Relaxed structures: BaTaO3

Biaxial strain was applied to BaTaO3 in the (111) plane. Positive strain is tensile. Indices refer to the conventional cell of the ordered crystal (Pm-3m). The atoms and the rest of the lattice relaxed, so that the only stress is the imposed one.

BaTaO3 (Pm-3m), relaxed in PBE (VASP):
{"group": "Pm-3m", "cell": {"a": 4.12}, "sites": [["Ba", "1b", 0.5, 0.5, 0.5], ["O", "3d", 0, 0, 0.5], ["Ta", "1a", 0, 0, 0]]}

BaTaO3 (Pm-3m), -1.5% biaxial strain in the (111) plane, relaxed in PBE (VASP):
{"group": "R-3m", "cell": {"a": 5.739, "c": 7.244}, "sites": [["Ba", "3b", 0, 0, 0.5], ["O", "9d", 0, 0.5, 0.5], ["Ta", "3a", 0, 0, 0]]}

BaTaO3 (Pm-3m), +1.5% biaxial strain in the (111) plane, relaxed in PBE (VASP):
{"group": "R-3m", "cell": {"a": 5.914, "c": 7.035}, "sites": [["Ba", "3b", 0, 0, 0.5], ["O", "9d", 0, 0.5, 0.5], ["Ta", "3a", 0, 0, 0]]}

BaTaO3 (Pm-3m), +3% biaxial strain in the (111) plane, relaxed in PBE (VASP):
{"group": "R-3m", "cell": {"a": 6.001, "c": 6.945}, "sites": [["Ba", "3b", 0, 0, 0.5], ["O", "9d", 0, 0.5, 0.5], ["Ta", "3a", 0, 0, 0]]}

BaTaO3 (Pm-3m), +3% biaxial strain in the (111) plane, other dimensions held, relaxed in PBE (VASP):
{"group": "R-3m", "cell": {"a": 6.001, "c": 7.136}, "sites": [["Ba", "3b", 0, 0, 0.5], ["O", "9d", 0, 0.5, 0.5], ["Ta", "3a", 0, 0, 0]]}
